Relaxed structures: PdNi3

Films of PdNi3 with (11-20) faces were cut to different thicknesses. Each has the bulk's composition, and bare surfaces. Indices refer to the conventional cell of the ordered crystal (R-3m). On the cubic axes of the simpler crystal in which Ni and Pd aren't told apart, (11-20) is of the type {110}. The in-plane lattice was held at the bulk's, and all atoms relaxed.

PdNi3 (R-3m), spin-polarized, relaxed in r2SCAN:
{"group": "R-3m", "cell": {"a": 2.582, "c": 24.606}, "sites": [["Ni", "3b", 0, 0, 0.5], ["Ni", "6c", 0, 0, 0.245], ["Pd", "3a", 0, 0, 0]]}

The (11-20) surface of PdNi3 (R-3m), 3.9 Å film, spin-polarized, relaxed in PBEsol:
12
Lattice="8.2988 0.0034 0 -0.7943 4.3705 0 0 0 15.5671" pbc="T T F"
Pd -0.397 2.185 6.406
Ni 4.149 0.002 6.675
Ni 1.978 1.07 6.654
Ni 5.526 3.304 6.654
Pd 0 0 7.784
Ni 5.973 1.143 7.784
Ni 3.752 2.187 7.784
Ni 1.532 3.231 7.784
Ni 4.149 0.002 8.892
Ni 1.978 1.07 8.913
Ni 5.526 3.304 8.913
Pd -0.397 2.185 9.161

The (11-20) surface of PdNi3 (R-3m), 3.9 Å film, spin-polarized, relaxed in r2SCAN:
12
Lattice="8.3367 0.0001 0 -0.7997 4.4 0 0 0 15.5671" pbc="T T F"
Pd -0.4 2.2 6.396
Ni 4.168 0 6.669
Ni 1.991 1.086 6.654
Ni 5.546 3.314 6.654
Pd 0 0 7.784
Ni 5.987 1.139 7.784
Ni 3.768 2.2 7.784
Ni 1.55 3.261 7.784
Ni 4.168 0 8.899
Ni 1.991 1.086 8.913
Ni 5.546 3.314 8.913
Pd -0.4 2.2 9.171

The (11-20) surface of PdNi3 (R-3m), 5.1 Å film, spin-polarized, relaxed in PBEsol:
16
Lattice="8.2988 0.0034 0 -0.7943 4.3705 0 0 0 16.8507" pbc="T T F"
Pd -0.397 2.185 6.343
Ni 4.149 0.002 6.724
Ni 1.985 1.071 6.733
Ni 5.52 3.303 6.733
Pd 0 0 7.728
Ni 5.96 1.142 7.729
Ni 1.544 3.232 7.729
Ni 3.752 2.187 7.785
Ni 4.149 0.002 9.066
Ni 1.942 1.047 9.122
Pd -0.397 2.185 9.122
Ni 5.563 3.327 9.122
Ni 5.917 1.117 10.117
Ni 3.752 2.187 10.127
Ni 1.588 3.257 10.117
Pd 0 0 10.508

The (11-20) surface of PdNi3 (R-3m), 5.1 Å film, spin-polarized, relaxed in r2SCAN:
16
Lattice="8.3367 0.0001 0 -0.7997 4.4 0 0 0 16.8507" pbc="T T F"
Pd -0.4 2.2 6.329
Ni 4.168 0 6.719
Ni 1.987 1.089 6.715
Ni 5.55 3.311 6.715
Pd 0 0 7.717
Ni 5.995 1.134 7.749
Ni 1.542 3.266 7.749
Ni 3.768 2.2 7.808
Ni 4.168 0 9.043
Ni 1.942 1.066 9.102
Pd -0.4 2.2 9.134
Ni 5.595 3.334 9.102
Ni 5.95 1.111 10.135
Ni 3.768 2.2 10.131
Ni 1.587 3.289 10.135
Pd 0 0 10.522

The (11-20) surface of PdNi3 (R-3m), 6.4 Å film, spin-polarized, relaxed in PBEsol:
20
Lattice="8.2988 0.0034 0 -0.7943 4.3705 0 0 0 18.1342" pbc="T T F"
Pd -0.397 2.185 6.348
Ni 4.149 0.002 6.746
Ni 1.998 1.094 6.717
Ni 5.507 3.28 6.717
Pd 0 0 7.666
Ni 5.956 1.115 7.779
Ni 3.752 2.187 7.818
Ni 1.548 3.259 7.779
Ni 4.149 0.002 9.067
Ni 1.955 1.078 9.067
Pd -0.397 2.185 9.067
Ni 5.549 3.296 9.067
Ni 3.752 2.187 10.317
Ni 5.956 1.115 10.355
Ni 1.548 3.259 10.355
Pd 0 0 10.468
Ni 4.149 0.002 11.388
Ni 1.998 1.094 11.417
Ni 5.507 3.28 11.417
Pd -0.397 2.185 11.786

The (11-20) surface of PdNi3 (R-3m), 6.4 Å film, spin-polarized, relaxed in r2SCAN:
20
Lattice="8.3367 0.0001 0 -0.7997 4.4 0 0 0 18.1342" pbc="T T F"
Pd -0.4 2.2 6.325
Ni 4.168 0 6.717
Ni 2.012 1.095 6.693
Ni 5.524 3.305 6.693
Pd 0 0 7.653
Ni 5.98 1.121 7.778
Ni 3.768 2.2 7.808
Ni 1.557 3.279 7.778
Ni 4.168 0 9.067
Ni 1.972 1.08 9.067
Pd -0.4 2.2 9.067
Ni 5.565 3.32 9.067
Ni 3.768 2.2 10.327
Ni 5.98 1.121 10.356
Ni 1.557 3.279 10.356
Pd 0 0 10.481
Ni 4.168 0 11.418
Ni 2.012 1.095 11.441
Ni 5.524 3.305 11.441
Pd -0.4 2.2 11.809

The (11-20) surface of PdNi3 (R-3m), 7.7 Å film, spin-polarized, relaxed in PBEsol:
24
Lattice="8.2988 0.0034 0 -0.7943 4.3705 0 0 0 19.4178" pbc="T T F"
Pd -0.397 2.185 6.306
Ni 2.002 1.103 6.744
Ni 5.503 3.27 6.744
Ni 4.149 0.002 6.771
Pd 0 0 7.646
Ni 5.954 1.111 7.804
Ni 1.55 3.263 7.804
Ni 3.752 2.187 7.865
Pd -0.397 2.185 9.018
Ni 4.149 0.002 9.094
Ni 1.958 1.083 9.103
Ni 5.546 3.291 9.103
Ni 5.944 1.105 10.315
Ni 3.752 2.187 10.324
Ni 1.561 3.268 10.315
Pd 0 0 10.4
Ni 4.149 0.002 11.553
Ni 1.947 1.078 11.613
Ni 5.557 3.296 11.613
Pd -0.397 2.185 11.771
Ni 3.752 2.187 12.647
Ni 5.9 1.085 12.674
Ni 1.605 3.289 12.674
Pd 0 0 13.111

The (11-20) surface of PdNi3 (R-3m), 7.7 Å film, spin-polarized, relaxed in r2SCAN:
24
Lattice="8.3367 0.0001 0 -0.7997 4.4 0 0 0 19.4178" pbc="T T F"
Pd -0.4 2.2 6.287
Ni 2.011 1.1 6.732
Ni 5.526 3.3 6.732
Ni 4.168 0 6.754
Pd 0 0 7.637
Ni 5.973 1.12 7.798
Ni 3.768 2.2 7.842
Ni 1.564 3.281 7.798
Pd -0.4 2.2 9.014
Ni 4.168 0 9.084
Ni 1.972 1.086 9.092
Ni 5.565 3.314 9.092
Ni 5.965 1.114 10.326
Ni 3.768 2.2 10.334
Ni 1.572 3.286 10.326
Pd 0 0 10.404
Ni 4.168 0 11.576
Ni 1.964 1.081 11.62
Ni 5.573 3.32 11.62
Pd -0.4 2.2 11.781
Ni 5.926 1.1 12.686
Ni 3.768 2.2 12.663
Ni 1.611 3.3 12.686
Pd 0 0 13.131
